Hexagonal Hf2ReCo3 from first principles

Hf2ReCo3 was built from Hf2MnCo3 (P63/mmc) by replacing Mn by Re.

How was it computed?
Structure relaxed by r2SCAN in our DFT code. Relaxed separately: PBEsol (VASP), the machine-learned potential PET-OMat-S and LDA (our DFT code).

Computing times, on virtual CPUs of a shared Intel Xeon server
Method | k-points | One run
r2SCAN (our DFT code) | 7×7×4 | 2.5 min on 1 CPU
r2SCAN (GPAW) | 7×7×4 | not given
PBEsol (VASP) | 7×7×4 | not given
LDA (our DFT code) | 7×7×4 | 29 s on 1 CPU
TM (VASP) | 7×7×4 | not given
r2SCAN (our DFT code, second run) | 7×7×4 | 58 s on 1 CPU
HSE06 (our DFT code) | 7×7×4 | 1.9 min on 8 CPUs
HISS (our DFT code) | 7×7×4 | 2 min on 8 CPUs
PET-OMat-S | n/a | under 1 s on 1 CPU
PBEsol+DMFT (w2dynamics) | 8×8×4 | not given
One run is the wall time to compute the 12-atom cell from scratch, at fixed geometry with those k-points, plus any analysis of its bands, orbitals and charges, which differs between methods. DMFT's k-points and times are for primitive cells, which can have fewer atoms, and one run covers its bands and all the iterations of its loop.

The properties listed below are for a state with no moment on Co. A review of the runs doubts the formation energy from r2SCAN (our DFT code), r2SCAN (our DFT code, second run), HSE06 (our DFT code) and HISS (our DFT code), as a missing or small moment may come from starting with too little spin, or none.

Where are the atoms?
The crystal is hexagonal (P63/mmc). Its primitive cell in extended XYZ format, in Å:
12
Lattice="4.939 0 0 -2.4695 4.2773 0 0 0 8.008" pbc="T T T"
Re 0 0 0
Re 0 0 4.004
Co 2.469 2.816 2.002
Co 0 1.461 6.006
Co -1.204 3.547 6.006
Co 3.674 0.731 2.002
Co 1.265 0.731 2.002
Co 1.204 3.547 6.006
Hf 0 2.852 0.515
Hf 2.469 1.426 7.493
Hf 2.469 1.426 4.519
Hf 0 2.852 3.489

What does the calculation predict?
Property | Method and value
Formation energy (eV/atom) | r2SCAN gives −0.280, PBEsol gives −0.430, PET-OMat-S gives −0.382, LDA gives −0.457
Volume per atom (Å³) | r2SCAN gives 14.10, PBEsol gives 13.85, PET-OMat-S gives 14.39, LDA gives 13.53
Bulk modulus (GPa) | PET-OMat-S gives 201

It has no band gap in r2SCAN. It has none in HSE06 or HISS either. Dynamical mean-field theory (PBEsol+DMFT in w2dynamics; U = 7.3 eV and J = 0.88 eV on Co d) describes the paramagnet at 600 K. Such results depend on U and J. The paramagnet is a Fermi liquid. It has a mass enhancement of 1.3 and no large unscreened d moment.

What is known of its stability?
At 0 K, PET-OMat-S finds no imaginary vibration in a supercell of 48 atoms.